Relaxed structures: Sr3Pt4Ga7

In Sr3Pt4Ga7, one Pt atom in 8 (5-fold site) was replaced by Fe or Zn. All runs used one cell of 28 atoms, in which the atoms and the lattice relaxed.

Sr3Pt4Ga7 (P-1), relaxed in PBEsol:
{"group": "P-1", "cell": {"a": 4.36, "b": 8.287, "c": 8.537, "alpha": 104.3, "beta": 104.79, "gamma": 105.23}, "sites": [["Ga", "1h", 0.5, 0.5, 0.5], ["Ga", "2i", 0.2086, 0.7074, 0.7109], ["Ga", "2i", 0.2737, 0.1183, 0.4297], ["Ga", "2i", 0.351, 0.6725, 0.0297], ["Pt", "2i", 0.2757, 0.3964, 0.1541], ["Pt", "2i", 0.3675, 0.0244, 0.7104], ["Sr", "1a", 0, 0, 0], ["Sr", "2i", 0.0056, 0.3117, 0.6996]]}

Sr3Pt4Ga7 (P-1), relaxed in HSE06:
{"group": "P-1", "cell": {"a": 4.391, "b": 8.362, "c": 8.641, "alpha": 67.45, "beta": 75.28, "gamma": 74.8}, "sites": [["Ga", "1g", 0, 0.5, 0.5], ["Ga", "2i", 0.1558, 0.1186, 0.5706], ["Ga", "2i", 0.3222, 0.3275, 0.0276], ["Ga", "2i", 0.4983, 0.2924, 0.7098], ["Pt", "2i", 0.1206, 0.6042, 0.1556], ["Pt", "2i", 0.343, 0.0232, 0.2907], ["Sr", "1a", 0, 0, 0], ["Sr", "2i", 0.305, 0.6885, 0.7013]]}

Fe substituting for Pt (5-fold site) in Sr3Pt4Ga7 (P-1), 1 in 8, spin-polarized, relaxed in PBEsol:
28
Lattice="-8.005 -2.1698 0.0131 -2.7669 2.1715 -7.7489 0.0004 -8.6805 0.0014" pbc="T T T"
Sr -10.757 -8.661 -7.718
Sr -2.761 -2.187 -7.725
Ga -8.052 -6.521 -7.511
Ga -8.083 -2.158 -7.519
Pt -5.52 -2.161 -6.565
Pt -5.508 -6.513 -6.545
Pt -9.759 -6.507 -5.5
Ga -4.293 -4.323 -5.493
Pt -9.768 -2.172 -5.495
Ga -4.301 -0.012 -5.5
Sr -7.422 -4.337 -5.437
Sr -7.442 -0.001 -5.389
Ga -2.518 -6.508 -4.42
Ga -2.448 -2.171 -4.357
Ga -5.364 -6.511 -3.879
Ga -5.389 -2.171 -3.883
Ga -8.281 -6.433 -3.252
Ga -8.271 -2.246 -3.256
Ga -6.458 -8.682 -2.252
Sr -3.325 -8.676 -2.326
Pt -0.984 -6.508 -2.267
Sr -3.357 -4.343 -2.323
Fe -1.042 -2.169 -2.312
Ga -6.61 -4.34 -2.19
Pt -5.261 -6.51 -1.204
Pt -5.256 -2.171 -1.21
Ga -2.649 -2.165 -0.266
Ga -2.692 -6.513 -0.235

Fe substituting for Pt (5-fold site) in Sr3Pt4Ga7 (P-1), 1 in 8, spin-polarized, relaxed in r2SCAN (doubtful):
28
Lattice="-8.0687 -2.1933 0.0019 -2.7996 2.194 -7.8261 -0.0002 -8.7722 0.0011" pbc="T T T"
Sr -10.846 -8.736 -7.775
Sr -10.858 -4.422 -7.803
Ga -8.155 -6.586 -7.596
Ga -8.209 -2.189 -7.612
Pt -5.575 -2.189 -6.66
Pt -5.559 -6.574 -6.627
Ga -4.347 -4.368 -5.558
Ga -4.337 -0.009 -5.585
Pt -9.864 -6.572 -5.522
Sr -7.511 -4.381 -5.487
Pt -9.867 -2.2 -5.53
Sr -7.5 -0.006 -5.466
Ga -2.5 -6.579 -4.454
Ga -2.585 -2.194 -4.469
Ga -5.409 -6.584 -3.926
Ga -5.41 -2.189 -3.93
Ga -8.289 -6.562 -3.307
Ga -8.29 -2.212 -3.302
Sr -3.353 -8.757 -2.353
Fe -1.047 -2.193 -2.392
Ga -6.509 -8.789 -2.277
Pt -0.979 -6.577 -2.262
Ga -6.615 -4.372 -2.254
Sr -3.378 -4.401 -2.344
Pt -5.3 -6.586 -1.205
Pt -5.292 -2.193 -1.199
Ga -2.707 -6.585 -0.227
Ga -2.736 -2.183 -0.221

Fe substituting for Pt (5-fold site) in Sr3Pt4Ga7 (P-1), 1 in 8, spin-polarized, relaxed in HSE06 (doubtful):
28
Lattice="-8.049 -2.2081 0.0028 -2.7931 2.2129 -7.8459 0.0036 -8.8456 0.0003" pbc="T T T"
Sr -10.805 -8.794 -7.784
Sr -10.829 -4.462 -7.828
Ga -8.121 -6.634 -7.62
Ga -8.165 -2.205 -7.63
Pt -5.54 -6.629 -6.636
Pt -5.549 -2.208 -6.63
Ga -4.341 -4.429 -5.579
Ga -4.32 0.02 -5.616
Pt -9.837 -6.618 -5.494
Sr -7.517 -4.419 -5.487
Pt -9.835 -2.217 -5.526
Sr -7.493 0.004 -5.494
Ga -2.493 -6.638 -4.46
Ga -2.682 -2.207 -4.545
Ga -5.373 -6.643 -3.937
Ga -5.407 -2.199 -3.932
Ga -8.227 -6.667 -3.325
Ga -8.228 -2.169 -3.321
Sr -3.326 -8.83 -2.352
Sr -3.343 -4.438 -2.351
Fe -1.036 -2.213 -2.421
Ga -6.49 -8.845 -2.284
Ga -6.534 -4.429 -2.295
Pt -0.985 -6.632 -2.231
Pt -5.283 -6.635 -1.216
Pt -5.291 -2.211 -1.234
Ga -2.731 -6.634 -0.216
Ga -2.799 -2.211 -0.196

Zn substituting for Pt (5-fold site) in Sr3Pt4Ga7 (P-1), 1 in 8, relaxed in PBEsol:
28
Lattice="-7.9645 -2.1816 0.0423 -2.7253 2.1874 -7.7932 0.0044 -8.7426 0.0004" pbc="T T T"
Sr -10.668 -8.693 -7.722
Ga -7.973 -6.559 -7.522
Ga -8.039 -2.178 -7.55
Pt -5.448 -2.188 -6.58
Pt -5.44 -6.545 -6.544
Ga -4.266 0.003 -5.556
Pt -9.693 -6.555 -5.492
Ga -4.266 -4.365 -5.536
Pt -9.715 -2.18 -5.512
Sr -7.405 -4.355 -5.426
Sr -7.392 -0.006 -5.403
Ga -2.575 -2.189 -4.515
Ga -2.47 -6.556 -4.444
Ga -5.364 -6.538 -3.861
Ga -5.364 -2.196 -3.868
Ga -8.153 -6.564 -3.289
Ga -8.166 -2.164 -3.285
Sr -3.28 -8.751 -2.351
Ga -6.388 -4.375 -2.275
Sr -3.266 -4.36 -2.331
Ga -6.403 -8.74 -2.219
Pt -0.973 -6.554 -2.248
Zn -1.013 -2.181 -2.244
Pt -5.193 -6.566 -1.172
Pt -5.224 -2.177 -1.18
Ga -2.69 -6.563 -0.224
Ga -2.787 -2.175 -0.158
Sr -7.941 -6.596 0.042

Zn substituting for Pt (5-fold site) in Sr3Pt4Ga7 (P-1), 1 in 8, relaxed in r2SCAN:
28
Lattice="-8.0406 -2.1896 0.0367 -2.7573 2.1956 -7.8753 0.0045 -8.7745 0.0007" pbc="T T T"
Sr -10.779 -8.728 -7.813
Ga -8.065 -6.581 -7.609
Ga -8.148 -2.188 -7.646
Pt -5.499 -2.197 -6.664
Pt -5.486 -6.567 -6.603
Pt -9.809 -6.579 -5.556
Ga -4.309 -4.372 -5.605
Pt -9.832 -2.188 -5.577
Ga -4.306 -0.005 -5.629
Sr -7.482 -4.367 -5.489
Sr -7.462 -0.01 -5.467
Ga -2.604 -2.198 -4.578
Ga -2.472 -6.579 -4.499
Ga -5.451 -6.555 -3.887
Ga -5.427 -2.208 -3.897
Ga -8.24 -6.593 -3.327
Ga -8.248 -2.168 -3.321
Sr -3.297 -4.376 -2.353
Sr -3.317 -0.008 -2.382
Pt -0.97 -6.581 -2.279
Ga -6.447 -4.382 -2.304
Zn -1.011 -2.19 -2.291
Ga -6.468 -8.779 -2.241
Pt -5.234 -6.594 -1.17
Pt -5.261 -2.181 -1.166
Ga -2.707 -6.592 -0.218
Ga -2.804 -2.178 -0.149
Sr -8.018 -6.617 0.026

Zn substituting for Pt (5-fold site) in Sr3Pt4Ga7 (P-1), 1 in 8, relaxed in HSE06:
28
Lattice="-8.0369 -2.2001 0.0263 -2.7669 2.2086 -7.8959 0.0055 -8.8204 0.002" pbc="T T T"
Sr -10.777 -8.759 -7.836
Ga -8.13 -2.198 -7.676
Ga -8.059 -6.613 -7.642
Pt -5.491 -6.601 -6.614
Pt -5.484 -2.204 -6.637
Pt -9.811 -6.609 -5.569
Ga -4.318 -4.412 -5.616
Pt -9.828 -2.196 -5.606
Ga -4.307 0.017 -5.649
Sr -7.5 -4.39 -5.509
Sr -7.476 -0.006 -5.496
Ga -2.647 -2.203 -4.62
Ga -2.484 -6.615 -4.512
Ga -5.447 -6.596 -3.912
Ga -5.435 -2.214 -3.912
Ga -8.223 -6.642 -3.342
Ga -8.241 -2.163 -3.338
Sr -3.308 -8.828 -2.377
Sr -3.283 -4.399 -2.36
Ga -6.471 -8.822 -2.257
Pt -0.981 -6.614 -2.274
Ga -6.416 -4.408 -2.341
Zn -1.017 -2.2 -2.28
Pt -5.235 -6.626 -1.206
Pt -5.269 -2.196 -1.205
Ga -2.729 -6.619 -0.21
Ga -2.836 -2.197 -0.138
Sr -8.006 -6.66 0.015
